Relaxed structures: SrRuGe3

In SrRuGe3, every Ge atom was replaced by Si, Ga or Sn. Each began in the structure of SrRuGe3, and the atoms and the lattice relaxed within its symmetry.

SrRuGe3 (I4mm), relaxed in AM05 (VASP):
{"group": "I4mm", "cell": {"a": 4.438, "c": 10.107}, "sites": [["Ge", "2a", 0, 0, 0.4161], ["Ge", "4b", 0, 0.5, 0.2528], ["Ru", "2a", 0, 0, 0.6508], ["Sr", "2a", 0, 0, 0.9994]]}

SrRuGe3 (I4mm), relaxed in LAK (VASP):
{"group": "I4mm", "cell": {"a": 4.524, "c": 10.282}, "sites": [["Ge", "2a", 0, 0, 0.4171], ["Ge", "4b", 0, 0.5, 0.2528], ["Ru", "2a", 0, 0, 0.6508], ["Sr", "2a", 0, 0, 0.9984]]}

SrRuGe3 (I4mm), relaxed in OFR2 (VASP):
{"group": "I4mm", "cell": {"a": 4.457, "c": 10.082}, "sites": [["Ge", "2a", 0, 0, 0.4157], ["Ge", "4b", 0, 0.5, 0.2529], ["Ru", "2a", 0, 0, 0.651], ["Sr", "2a", 0, 0, 0.9994]]}

SrRuSi3 (I4mm), relaxed in AM05 (VASP):
{"group": "I4mm", "cell": {"a": 4.188, "c": 10.115}, "sites": [["Ru", "2a", 0, 0, 0.6484], ["Si", "2a", 0, 0, 0.4093], ["Si", "4b", 0, 0.5, 0.2582], ["Sr", "2a", 0, 0, 0.9978]]}

SrRuSi3 (I4mm), relaxed in LAK (VASP):
{"group": "I4mm", "cell": {"a": 4.206, "c": 10.351}, "sites": [["Ru", "2a", 0, 0, 0.6494], ["Si", "2a", 0, 0, 0.4047], ["Si", "4b", 0, 0.5, 0.2603], ["Sr", "2a", 0, 0, 0.9972]]}

SrRuSi3 (I4mm), relaxed in OFR2 (VASP):
{"group": "I4mm", "cell": {"a": 4.231, "c": 10.075}, "sites": [["Ru", "2a", 0, 0, 0.6491], ["Si", "2a", 0, 0, 0.4097], ["Si", "4b", 0, 0.5, 0.2572], ["Sr", "2a", 0, 0, 0.9986]]}

SrRuGa3 (I4mm), relaxed in PBEsol (our DFT code):
{"group": "I4mm", "cell": {"a": 4.314, "c": 10.712}, "sites": [["Ga", "2a", 0, 0, 0.4126], ["Ga", "4b", 0, 0.5, 0.2542], ["Ru", "2a", 0, 0, 0.6403], ["Sr", "2a", 0, 0, 0.0106]]}

SrRuGa3 (I4mm), relaxed in AM05 (VASP):
{"group": "I4mm", "cell": {"a": 4.316, "c": 10.724}, "sites": [["Ga", "2a", 0, 0, 0.4127], ["Ga", "4b", 0, 0.5, 0.2542], ["Ru", "2a", 0, 0, 0.6404], ["Sr", "2a", 0, 0, 0.0104]]}

SrRuGa3 (I4mm), relaxed in LAK (VASP):
{"group": "I4mm", "cell": {"a": 4.398, "c": 10.948}, "sites": [["Ga", "2a", 0, 0, 0.412], ["Ga", "4b", 0, 0.5, 0.2551], ["Ru", "2a", 0, 0, 0.6406], ["Sr", "2a", 0, 0, 0.0092]]}

SrRuGa3 (I4mm), relaxed in OFR2 (VASP):
{"group": "I4mm", "cell": {"a": 4.327, "c": 10.654}, "sites": [["Ga", "2a", 0, 0, 0.412], ["Ga", "4b", 0, 0.5, 0.2544], ["Ru", "2a", 0, 0, 0.6412], ["Sr", "2a", 0, 0, 0.0099]]}

SrRuSn3 (I4mm), relaxed in AM05 (VASP):
{"group": "I4mm", "cell": {"a": 4.797, "c": 10.972}, "sites": [["Ru", "2a", 0, 0, 0.6554], ["Sn", "2a", 0, 0, 0.4274], ["Sn", "4b", 0, 0.5, 0.2457], ["Sr", "2a", 0, 0, 0.9976]]}

SrRuSn3 (I4mm), relaxed in LAK (VASP):
{"group": "I4mm", "cell": {"a": 4.909, "c": 11.262}, "sites": [["Ru", "2a", 0, 0, 0.6562], ["Sn", "2a", 0, 0, 0.4304], ["Sn", "4b", 0, 0.5, 0.2452], ["Sr", "2a", 0, 0, 0.9949]]}

SrRuSn3 (I4mm), relaxed in OFR2 (VASP):
{"group": "I4mm", "cell": {"a": 4.803, "c": 10.997}, "sites": [["Ru", "2a", 0, 0, 0.6545], ["Sn", "2a", 0, 0, 0.4256], ["Sn", "4b", 0, 0.5, 0.247], ["Sr", "2a", 0, 0, 0.9978]]}

SrRuSi3 (I4mm), held on the lattice of SrRuGe3, relaxed in r2SCAN (our DFT code):
{"group": "I4mm", "cell": {"a": 4.477, "c": 10.124}, "sites": [["Ru", "2a", 0, 0, 0.6527], ["Si", "2a", 0, 0, 0.4146], ["Si", "4b", 0, 0.5, 0.2527], ["Sr", "2a", 0, 0, 0.9992]]}

SrRuSi3 (I4mm), held on the lattice of SrRuGe3, relaxed in PBEsol (our DFT code):
{"group": "I4mm", "cell": {"a": 4.435, "c": 10.09}, "sites": [["Ru", "2a", 0, 0, 0.6523], ["Si", "2a", 0, 0, 0.4136], ["Si", "4b", 0, 0.5, 0.2534], ["Sr", "2a", 0, 0, 0.9992]]}

SrRuSi3 (I4mm), held on the lattice of SrRuGe3, relaxed in AM05 (VASP):
{"group": "I4mm", "cell": {"a": 4.438, "c": 10.104}, "sites": [["Ru", "2a", 0, 0, 0.6523], ["Si", "2a", 0, 0, 0.4128], ["Si", "4b", 0, 0.5, 0.2537], ["Sr", "2a", 0, 0, 0.9994]]}

SrRuSi3 (I4mm), held on the lattice of SrRuGe3, relaxed in LAK (VASP):
{"group": "I4mm", "cell": {"a": 4.524, "c": 10.283}, "sites": [["Ru", "2a", 0, 0, 0.6524], ["Si", "2a", 0, 0, 0.4086], ["Si", "4b", 0, 0.5, 0.256], ["Sr", "2a", 0, 0, 0.9988]]}

SrRuSi3 (I4mm), held on the lattice of SrRuGe3, relaxed in OFR2 (VASP):
{"group": "I4mm", "cell": {"a": 4.457, "c": 10.083}, "sites": [["Ru", "2a", 0, 0, 0.6525], ["Si", "2a", 0, 0, 0.4147], ["Si", "4b", 0, 0.5, 0.2527], ["Sr", "2a", 0, 0, 0.9993]]}
